Relaxed structures: TaC

A uniaxial stress strained TaC along [001]. Positive strain is tensile. The atoms and the rest of the lattice relaxed, so that the only stress is the imposed one.

TaC (Fm-3m), relaxed in revPBE (GPAW):
{"group": "Fm-3m", "cell": {"a": 4.493}, "sites": [["C", "4b", 0, 0, 0.5], ["Ta", "4a", 0, 0, 0]]}

TaC (Fm-3m), -1.5% uniaxial strain along [001], relaxed in PBEsol (VASP):
{"group": "I4/mmm", "cell": {"a": 3.148, "c": 4.377}, "sites": [["C", "2b", 0, 0, 0.5], ["Ta", "2a", 0, 0, 0]]}

TaC (Fm-3m), -1.5% uniaxial strain along [001], relaxed in revPBE (GPAW):
{"group": "I4/mmm", "cell": {"a": 3.184, "c": 4.426}, "sites": [["C", "2b", 0, 0, 0.5], ["Ta", "2a", 0, 0, 0]]}

TaC (Fm-3m), -1.5% uniaxial strain along [001], relaxed in PBE (CP2K):
{"group": "I4/mmm", "cell": {"a": 3.159, "c": 4.393}, "sites": [["C", "2b", 0, 0, 0.5], ["Ta", "2a", 0, 0, 0]]}

TaC (Fm-3m), +1.5% uniaxial strain along [001], relaxed in PBEsol (VASP):
{"group": "I4/mmm", "cell": {"a": 3.137, "c": 4.51}, "sites": [["C", "2b", 0, 0, 0.5], ["Ta", "2a", 0, 0, 0]]}

TaC (Fm-3m), +1.5% uniaxial strain along [001], relaxed in revPBE (GPAW):
{"group": "I4/mmm", "cell": {"a": 3.171, "c": 4.561}, "sites": [["C", "2b", 0, 0, 0.5], ["Ta", "2a", 0, 0, 0]]}

TaC (Fm-3m), +1.5% uniaxial strain along [001], relaxed in PBE (CP2K):
{"group": "I4/mmm", "cell": {"a": 3.148, "c": 4.527}, "sites": [["C", "2b", 0, 0, 0.5], ["Ta", "2a", 0, 0, 0]]}

TaC (Fm-3m), +3% uniaxial strain along [001], relaxed in PBEsol (VASP):
{"group": "I4/mmm", "cell": {"a": 3.131, "c": 4.577}, "sites": [["C", "2b", 0, 0, 0.5], ["Ta", "2a", 0, 0, 0]]}

TaC (Fm-3m), +3% uniaxial strain along [001], relaxed in revPBE (GPAW):
{"group": "I4/mmm", "cell": {"a": 3.165, "c": 4.628}, "sites": [["C", "2b", 0, 0, 0.5], ["Ta", "2a", 0, 0, 0]]}

TaC (Fm-3m), +3% uniaxial strain along [001], relaxed in r2SCAN (VASP):
{"group": "I4/mmm", "cell": {"a": 3.147, "c": 4.602}, "sites": [["C", "2b", 0, 0, 0.5], ["Ta", "2a", 0, 0, 0]]}

TaC (Fm-3m), +3% uniaxial strain along [001], relaxed in PBE (CP2K):
{"group": "I4/mmm", "cell": {"a": 3.143, "c": 4.594}, "sites": [["C", "2b", 0, 0, 0.5], ["Ta", "2a", 0, 0, 0]]}

TaC (Fm-3m), +3% uniaxial strain along [001], other dimensions held, relaxed in PBEsol (VASP):
{"group": "I4/mmm", "cell": {"a": 3.142, "c": 4.577}, "sites": [["C", "2b", 0, 0, 0.5], ["Ta", "2a", 0, 0, 0]]}

TaC (Fm-3m), +3% uniaxial strain along [001], other dimensions held, relaxed in revPBE (GPAW):
{"group": "I4/mmm", "cell": {"a": 3.177, "c": 4.628}, "sites": [["C", "2b", 0, 0, 0.5], ["Ta", "2a", 0, 0, 0]]}

TaC (Fm-3m), +3% uniaxial strain along [001], other dimensions held, relaxed in PBE (CP2K):
{"group": "I4/mmm", "cell": {"a": 3.154, "c": 4.594}, "sites": [["C", "2b", 0, 0, 0.5], ["Ta", "2a", 0, 0, 0]]}
